Relaxed structures: NbMoN2

Hydrostatic pressure was applied to NbMoN2. The atoms and the lattice relaxed at each pressure.

NbMoN2 (R-3m), unstable to distortion according to a learned potential, relaxed in r2SCAN (VASP):
{"group": "R-3m", "cell": {"a": 3.137, "c": 14.697}, "sites": [["Mo", "3b", 0, 0, 0.5], ["N", "6c", 0, 0, 0.2505], ["Nb", "3a", 0, 0, 0]]}

NbMoN2 (R-3m), at 3 GPa, relaxed in r2SCAN (VASP):
{"group": "R-3m", "cell": {"a": 3.128, "c": 14.651}, "sites": [["Mo", "3b", 0, 0, 0.5], ["N", "6c", 0, 0, 0.2504], ["Nb", "3a", 0, 0, 0]]}

NbMoN2 (R-3m), at 3 GPa, relaxed in PBEsol (VASP):
{"group": "R-3m", "cell": {"a": 3.089, "c": 14.676}, "sites": [["Mo", "3b", 0, 0, 0.5], ["N", "6c", 0, 0, 0.2494], ["Nb", "3a", 0, 0, 0]]}

NbMoN2 (R-3m), at 6 GPa, relaxed in r2SCAN (VASP):
{"group": "R-3m", "cell": {"a": 3.12, "c": 14.606}, "sites": [["Mo", "3b", 0, 0, 0.5], ["N", "6c", 0, 0, 0.2504], ["Nb", "3a", 0, 0, 0]]}

NbMoN2 (R-3m), at 6 GPa, relaxed in PBEsol (VASP):
{"group": "R-3m", "cell": {"a": 3.08, "c": 14.634}, "sites": [["Mo", "3b", 0, 0, 0.5], ["N", "6c", 0, 0, 0.2494], ["Nb", "3a", 0, 0, 0]]}

NbMoN2 (R-3m), at 9 GPa, relaxed in r2SCAN (VASP):
{"group": "R-3m", "cell": {"a": 3.111, "c": 14.563}, "sites": [["Mo", "3b", 0, 0, 0.5], ["N", "6c", 0, 0, 0.2503], ["Nb", "3a", 0, 0, 0]]}

NbMoN2 (R-3m), at 9 GPa, relaxed in PBEsol (VASP):
{"group": "R-3m", "cell": {"a": 3.072, "c": 14.596}, "sites": [["Mo", "3b", 0, 0, 0.5], ["N", "6c", 0, 0, 0.2494], ["Nb", "3a", 0, 0, 0]]}

NbMoN2 (R-3m), at 12 GPa, relaxed in r2SCAN (VASP):
{"group": "R-3m", "cell": {"a": 3.103, "c": 14.522}, "sites": [["Mo", "3b", 0, 0, 0.5], ["N", "6c", 0, 0, 0.2502], ["Nb", "3a", 0, 0, 0]]}

NbMoN2 (R-3m), at 12 GPa, relaxed in PBEsol (VASP):
{"group": "R-3m", "cell": {"a": 3.064, "c": 14.558}, "sites": [["Mo", "3b", 0, 0, 0.5], ["N", "6c", 0, 0, 0.2493], ["Nb", "3a", 0, 0, 0]]}
